Relaxed structures: Mg2CdZnSe4

In Mg2CdZnSe4, a fraction x of the Se atoms was replaced by S. Every composition used one cell of 8 atoms with 4 of these sites, and the atoms and the lattice relaxed.

Mg2CdZnSe4 (Cm), relaxed in vdW-DF3-opt1 (Quantum ESPRESSO):
{"group": "Cm", "cell": {"a": 15.441, "b": 4.173, "c": 7.222, "beta": 117.65}, "sites": [["Cd", "2a", 0.0016, 0, 0.6675], ["Mg", "2a", 0.2497, 0, 0.5824], ["Mg", "2a", 0.4961, 0, 0.1647], ["Se", "2a", 0.0631, 0, 0.3858], ["Se", "2a", 0.0709, 0.5, 0.9138], ["Se", "2a", 0.3072, 0, 0.982], ["Se", "2a", 0.3087, 0.5, 0.4667], ["Zn", "2a", 0.251, 0.5, 0.0853]]}

Mg2CdZnSe4 (Cm), relaxed in vdW-DF-C09 (SIESTA):
{"group": "Cm", "cell": {"a": 15.503, "b": 4.205, "c": 7.26, "beta": 117.65}, "sites": [["Cd", "2a", 0.0024, 0, 0.6687], ["Mg", "2a", 0.2499, 0, 0.5818], ["Mg", "2a", 0.4957, 0, 0.1647], ["Se", "2a", 0.0628, 0, 0.386], ["Se", "2a", 0.0701, 0.5, 0.9123], ["Se", "2a", 0.3067, 0, 0.9809], ["Se", "2a", 0.3096, 0.5, 0.4684], ["Zn", "2a", 0.2511, 0.5, 0.0855]]}

Mg2CdZnSe3S (Cm), relaxed in r2SCAN (our DFT code):
{"group": "Cm", "cell": {"a": 15.292, "b": 4.135, "c": 7.184, "beta": 117.76}, "sites": [["Cd", "2a", 0.499, 0.5, 0.3393], ["Mg", "2a", 0.2567, 0.5, 0.4227], ["Mg", "2a", 0.4971, 0, 0.82], ["S", "2a", 0.438, 0.5, 0.6131], ["Se", "2a", 0.1892, 0.5, 0.017], ["Se", "2a", 0.1941, 0, 0.5357], ["Se", "2a", 0.4295, 0, 0.0875], ["Zn", "2a", 0.2481, 0, 0.9166]]}

Mg2CdZnSe3S (Cm), relaxed in PBEsol (our DFT code):
{"group": "Cm", "cell": {"a": 15.211, "b": 4.118, "c": 7.15, "beta": 117.74}, "sites": [["Cd", "2a", 0.0011, 0, 0.6609], ["Mg", "2a", 0.0029, 0.5, 0.1807], ["Mg", "2a", 0.2437, 0, 0.5778], ["S", "2a", 0.0619, 0, 0.3883], ["Se", "2a", 0.0702, 0.5, 0.9111], ["Se", "2a", 0.3065, 0.5, 0.4632], ["Se", "2a", 0.3103, 0, 0.9837], ["Zn", "2a", 0.2517, 0.5, 0.0825]]}

Mg2CdZnSe3S (Cm), relaxed in vdW-DF3-opt1 (Quantum ESPRESSO):
{"group": "Cm", "cell": {"a": 15.246, "b": 4.12, "c": 7.151, "beta": 117.64}, "sites": [["Cd", "2a", 0.0005, 0, 0.6607], ["Mg", "2a", 0.0029, 0.5, 0.1809], ["Mg", "2a", 0.2431, 0, 0.5773], ["S", "2a", 0.0621, 0, 0.3871], ["Se", "2a", 0.0707, 0.5, 0.913], ["Se", "2a", 0.3058, 0.5, 0.4637], ["Se", "2a", 0.3112, 0, 0.983], ["Zn", "2a", 0.252, 0.5, 0.0825]]}

Mg2CdZnSe3S (Cm), relaxed in vdW-DF-C09 (SIESTA):
{"group": "Cm", "cell": {"a": 15.309, "b": 4.156, "c": 7.184, "beta": 117.61}, "sites": [["Cd", "2a", 0.0016, 0, 0.6606], ["Mg", "2a", 0.0021, 0.5, 0.1792], ["Mg", "2a", 0.2434, 0, 0.5778], ["S", "2a", 0.0617, 0, 0.3862], ["Se", "2a", 0.0699, 0.5, 0.9106], ["Se", "2a", 0.3068, 0.5, 0.4668], ["Se", "2a", 0.3107, 0, 0.9829], ["Zn", "2a", 0.252, 0.5, 0.0842]]}

Mg2CdZnSe2S2 (Cm), relaxed in r2SCAN (our DFT code):
{"group": "Cm", "cell": {"a": 15.112, "b": 4.076, "c": 7.095, "beta": 117.54}, "sites": [["Cd", "2a", 0.4991, 0.5, 0.3382], ["Mg", "2a", 0.0033, 0.5, 0.8278], ["Mg", "2a", 0.2564, 0.5, 0.4127], ["S", "2a", 0.1893, 0.5, 0.018], ["S", "2a", 0.4394, 0.5, 0.6165], ["Se", "2a", 0.1944, 0, 0.5357], ["Se", "2a", 0.4263, 0, 0.0834], ["Zn", "2a", 0.2434, 0, 0.9195]]}

Mg2CdZnSe2S2 (Cm), relaxed in PBEsol (our DFT code):
{"group": "Cm", "cell": {"a": 15.035, "b": 4.055, "c": 7.061, "beta": 117.48}, "sites": [["Cd", "2a", 0.001, 0, 0.662], ["Mg", "2a", 0.244, 0, 0.588], ["Mg", "2a", 0.4963, 0, 0.1726], ["S", "2a", 0.0606, 0, 0.3847], ["S", "2a", 0.31, 0, 0.9827], ["Se", "2a", 0.0737, 0.5, 0.9158], ["Se", "2a", 0.3062, 0.5, 0.463], ["Zn", "2a", 0.2565, 0.5, 0.0796]]}

Mg2CdZnSe2S2 (Cm), relaxed in vdW-DF3-opt1 (Quantum ESPRESSO):
{"group": "Cm", "cell": {"a": 15.066, "b": 4.058, "c": 7.061, "beta": 117.39}, "sites": [["Cd", "2a", 0.4996, 0.5, 0.3383], ["Mg", "2a", 0.0036, 0.5, 0.8272], ["Mg", "2a", 0.2566, 0.5, 0.4124], ["S", "2a", 0.1891, 0.5, 0.018], ["S", "2a", 0.4392, 0.5, 0.6165], ["Se", "2a", 0.1945, 0, 0.5364], ["Se", "2a", 0.4259, 0, 0.0824], ["Zn", "2a", 0.2432, 0, 0.9204]]}

Mg2CdZnSe2S2 (Cm), relaxed in vdW-DF-C09 (SIESTA):
{"group": "Cm", "cell": {"a": 15.13, "b": 4.093, "c": 7.1, "beta": 117.35}, "sites": [["Cd", "2a", 0.0016, 0, 0.6615], ["Mg", "2a", 0.244, 0, 0.5882], ["Mg", "2a", 0.4958, 0, 0.1717], ["S", "2a", 0.0606, 0, 0.3829], ["S", "2a", 0.3101, 0, 0.9822], ["Se", "2a", 0.0731, 0.5, 0.9152], ["Se", "2a", 0.3064, 0.5, 0.466], ["Zn", "2a", 0.2567, 0.5, 0.0806]]}

Mg2CdZnSeS3 (Cm), relaxed in r2SCAN (our DFT code):
{"group": "Cm", "cell": {"a": 14.959, "b": 4.032, "c": 7.0, "beta": 117.65}, "sites": [["Cd", "2a", 0.0043, 0, 0.3451], ["Mg", "2a", 0.0033, 0.5, 0.8258], ["Mg", "2a", 0.2513, 0.5, 0.4181], ["S", "2a", 0.1898, 0.5, 0.0169], ["S", "2a", 0.1952, 0, 0.5372], ["S", "2a", 0.4366, 0.5, 0.6128], ["Se", "2a", 0.4281, 0, 0.0851], ["Zn", "2a", 0.243, 0, 0.9108]]}

Mg2CdZnSeS3 (Cm), relaxed in PBEsol (our DFT code):
{"group": "Cm", "cell": {"a": 14.877, "b": 4.013, "c": 6.965, "beta": 117.62}, "sites": [["Cd", "2a", 0.0041, 0, 0.3449], ["Mg", "2a", 0.004, 0.5, 0.8252], ["Mg", "2a", 0.2504, 0.5, 0.4176], ["S", "2a", 0.1908, 0.5, 0.0168], ["S", "2a", 0.1944, 0, 0.5386], ["S", "2a", 0.4363, 0.5, 0.6113], ["Se", "2a", 0.4284, 0, 0.0857], ["Zn", "2a", 0.2433, 0, 0.9116]]}

Mg2CdZnSeS3 (Cm), relaxed in vdW-DF3-opt1 (Quantum ESPRESSO):
{"group": "Cm", "cell": {"a": 14.912, "b": 4.015, "c": 6.966, "beta": 117.53}, "sites": [["Cd", "2a", 0.4953, 0.5, 0.6547], ["Mg", "2a", 0.249, 0, 0.5821], ["Mg", "2a", 0.4962, 0, 0.1751], ["S", "2a", 0.0639, 0, 0.3876], ["S", "2a", 0.3047, 0.5, 0.462], ["S", "2a", 0.3102, 0, 0.9827], ["Se", "2a", 0.0721, 0.5, 0.9159], ["Zn", "2a", 0.257, 0.5, 0.0882]]}

Mg2CdZnSeS3 (Cm), relaxed in vdW-DF-C09 (SIESTA):
{"group": "Cm", "cell": {"a": 14.981, "b": 4.047, "c": 7.007, "beta": 117.55}, "sites": [["Cd", "2a", 0.4957, 0.5, 0.6538], ["Mg", "2a", 0.2496, 0, 0.583], ["Mg", "2a", 0.4958, 0, 0.1741], ["S", "2a", 0.0638, 0, 0.3875], ["S", "2a", 0.3055, 0.5, 0.4638], ["S", "2a", 0.3096, 0, 0.9828], ["Se", "2a", 0.0711, 0.5, 0.9135], ["Zn", "2a", 0.2571, 0.5, 0.0896]]}

Mg2CdZnS4 (Cm), relaxed in r2SCAN (our DFT code):
{"group": "Cm", "cell": {"a": 14.731, "b": 3.996, "c": 6.923, "beta": 117.73}, "sites": [["Cd", "2a", 0.0017, 0, 0.6686], ["Mg", "2a", 0.249, 0, 0.5813], ["Mg", "2a", 0.4972, 0, 0.1652], ["S", "2a", 0.0623, 0, 0.3849], ["S", "2a", 0.0715, 0.5, 0.9154], ["S", "2a", 0.3073, 0.5, 0.4657], ["S", "2a", 0.3076, 0, 0.9812], ["Zn", "2a", 0.2517, 0.5, 0.0861]]}

Mg2CdZnS4 (Cm), relaxed in vdW-DF3-opt1 (Quantum ESPRESSO):
{"group": "Cm", "cell": {"a": 14.686, "b": 3.979, "c": 6.887, "beta": 117.61}, "sites": [["Cd", "2a", 0.4987, 0.5, 0.3319], ["Mg", "2a", 0.0032, 0.5, 0.8348], ["Mg", "2a", 0.2508, 0.5, 0.4182], ["S", "2a", 0.1924, 0.5, 0.0185], ["S", "2a", 0.1927, 0, 0.5345], ["S", "2a", 0.4283, 0, 0.0842], ["S", "2a", 0.4373, 0.5, 0.6152], ["Zn", "2a", 0.2484, 0, 0.9144]]}

Mg2CdZnS4 (Cm), relaxed in vdW-DF-C09 (SIESTA):
{"group": "Cm", "cell": {"a": 14.753, "b": 4.011, "c": 6.932, "beta": 117.69}, "sites": [["Cd", "2a", 0.0024, 0, 0.6691], ["Mg", "2a", 0.25, 0, 0.5814], ["Mg", "2a", 0.4961, 0, 0.1654], ["S", "2a", 0.0627, 0, 0.3855], ["S", "2a", 0.0705, 0.5, 0.914], ["S", "2a", 0.3066, 0, 0.9805], ["S", "2a", 0.3086, 0.5, 0.4667], ["Zn", "2a", 0.2513, 0.5, 0.0857]]}
